Relaxed structures: CdS

In CdS, every S atom was replaced by Se or Te. Each began in the structure of CdS, and the atoms and the lattice relaxed within its symmetry.

CdS (P42/mnm), relaxed in r2SCAN (our DFT code):
{"group": "P4_2/mnm", "cell": {"a": 7.129, "c": 4.197}, "sites": [["Cd", "4f", 0.178, 0.178, 0], ["S", "4g", 0.1843, 0.8157, 0]]}

CdS (P42/mnm), relaxed in PBEsol+D3 (GPAW):
{"group": "P4_2/mnm", "cell": {"a": 6.97, "c": 4.142}, "sites": [["Cd", "4f", 0.1809, 0.1809, 0], ["S", "4g", 0.1837, 0.8163, 0]]}

CdS (P42/mnm), relaxed in LDA (SIESTA):
{"group": "P4_2/mnm", "cell": {"a": 6.951, "c": 4.117}, "sites": [["Cd", "4f", 0.1801, 0.1801, 0], ["S", "4g", 0.1831, 0.8169, 0]]}

CdSe (P42/mnm), relaxed in r2SCAN (our DFT code):
{"group": "P4_2/mnm", "cell": {"a": 7.448, "c": 4.373}, "sites": [["Cd", "4f", 0.1767, 0.1767, 0], ["Se", "4g", 0.1846, 0.8154, 0]]}

CdSe (P42/mnm), relaxed in PBEsol+D3 (GPAW):
{"group": "P4_2/mnm", "cell": {"a": 7.279, "c": 4.312}, "sites": [["Cd", "4f", 0.1793, 0.1793, 0], ["Se", "4g", 0.1841, 0.8159, 0]]}

CdTe (P42/mnm), relaxed in r2SCAN (our DFT code):
{"group": "P4_2/mnm", "cell": {"a": 7.975, "c": 4.669}, "sites": [["Cd", "4f", 0.1744, 0.1744, 0], ["Te", "4g", 0.186, 0.814, 0]]}

CdTe (P42/mnm), relaxed in PBEsol+D3 (GPAW):
{"group": "P4_2/mnm", "cell": {"a": 7.768, "c": 4.587}, "sites": [["Cd", "4f", 0.1755, 0.1755, 0], ["Te", "4g", 0.1865, 0.8135, 0]]}

CdSe (P42/mnm), held on the lattice of CdS, relaxed in r2SCAN (our DFT code):
{"group": "P4_2/mnm", "cell": {"a": 7.129, "c": 4.197}, "sites": [["Cd", "4f", 0.1758, 0.1758, 0], ["Se", "4g", 0.1871, 0.8129, 0]]}

CdSe (P42/mnm), held on the lattice of CdS, relaxed in PBEsol (our DFT code):
{"group": "P4_2/mnm", "cell": {"a": 7.082, "c": 4.145}, "sites": [["Cd", "4f", 0.1769, 0.1769, 0], ["Se", "4g", 0.1851, 0.8149, 0]]}

CdSe (P42/mnm), held on the lattice of CdS, relaxed in PBEsol+D3 (GPAW):
{"group": "P4_2/mnm", "cell": {"a": 6.971, "c": 4.142}, "sites": [["Cd", "4f", 0.1786, 0.1786, 0], ["Se", "4g", 0.1864, 0.8136, 0]]}

CdSe (P42/mnm), held on the lattice of CdS, relaxed in LDA (SIESTA):
{"group": "P4_2/mnm", "cell": {"a": 6.953, "c": 4.116}, "sites": [["Cd", "4f", 0.1778, 0.1778, 0], ["Se", "4g", 0.1858, 0.8142, 0]]}
